Hexagonal CaAu3Ni2 from first principles

This crystal was built from BaRh3Ni2 (P6/mmm) by replacing Rh by Au, then replacing Ba by Ca.

Method
r2SCAN: meta-GGA DFT (our DFT code), gave the structure
PBEsol: plane-wave DFT (our DFT code), relaxed for itself
PBEsol+SOC: plane-wave DFT (VASP), at the r2SCAN geometry

Computing times, on virtual CPUs of a shared AMD EPYC server
Method | k-points | One run
r2SCAN (our DFT code) | 8×8×10 | 90 s on 1 CPU
PBEsol (our DFT code) | 8×8×10 | 56 s on 1 CPU
PBEsol+SOC (VASP) | 8×8×10 | not given
r2SCAN+rVV10 (our DFT code) | 8×8×10 | 63 s on 1 CPU
RPA@PBEsol (VASP) | n/a | not given
PBEsol+DMFT (w2dynamics) | 12×10×10 | not given
One run is the wall time to compute the 6-atom cell from scratch, at fixed geometry with those k-points, plus any analysis of its bands, orbitals and charges, which differs between methods. The RPA's time for a cell covers about twenty starts of its program, on the primitive cell and several k-meshes, which count as one run. DMFT's k-points and times are for primitive cells, which can have fewer atoms, and one run covers its bands and all the iterations of its loop.

A machine-learned potential finds that this structure, once disturbed, distorts and gains at least 12 meV per atom. r2SCAN tends to overstate a metal's moments. The density of states is a broadened average over interpolated bands, and can be 20% or more from the value at the Fermi level itself. The spins were started parallel, and another order may lie lower.

Structure
data_CaAu3Ni2
_symmetry_space_group_name_H-M 'P6/mmm'
_symmetry_Int_Tables_number 191
_cell_length_a 5.483
_cell_length_b 5.483
_cell_length_c 4.1
_cell_angle_alpha 90
_cell_angle_beta 90
_cell_angle_gamma 120
loop_
_atom_site_label
_atom_site_fract_x
_atom_site_fract_y
_atom_site_fract_z
Ni1 0.3333 0.6667 0
Au1 0 0.5 0.5
Ca1 0 0 0

Properties
Formation energy (eV/atom): r2SCAN gives −0.250, PBEsol gives −0.247
Spin moment per atom (μB): r2SCAN gives 0.09, PBEsol gives 0.05, PBEsol+SOC gives 0.05
Volume per atom (Å³): r2SCAN gives 17.79, PBEsol gives 17.44
Bulk modulus (GPa): r2SCAN gives 125, PBEsol gives 132
Density of states at E_F (states/eV per atom): r2SCAN gives 0.50, PBEsol gives 0.61, PBEsol+SOC gives 0.65
Shear modulus (GPa): r2SCAN gives 51, PBEsol gives 53

It has no band gap in r2SCAN, and the states at the Fermi level are mainly Ni d. Dynamical mean-field theory (PBEsol+DMFT in w2dynamics; U = 8.5 eV and J = 0.93 eV on Ni d) describes the paramagnet at 600 K. Such results depend on U and J. The paramagnet is a Fermi liquid. It has a mass enhancement of 2.1 and no large unscreened d moment.

Stability
At 0 K, PBEsol finds no imaginary vibration at the zone centre. The RPA's numerical error is about 5 meV per atom in a crystal with a clear gap and 15 in one without, or at times three times that, so it doesn't resolve smaller differences. Its formation energies count from magnetic elements whose own energies can be 0.1 to 0.2 eV per atom off. In RPA@PBEsol (VASP), at the r2SCAN geometry and so with some strain energy, this crystal's formation energy from the elements is −0.227 eV/atom.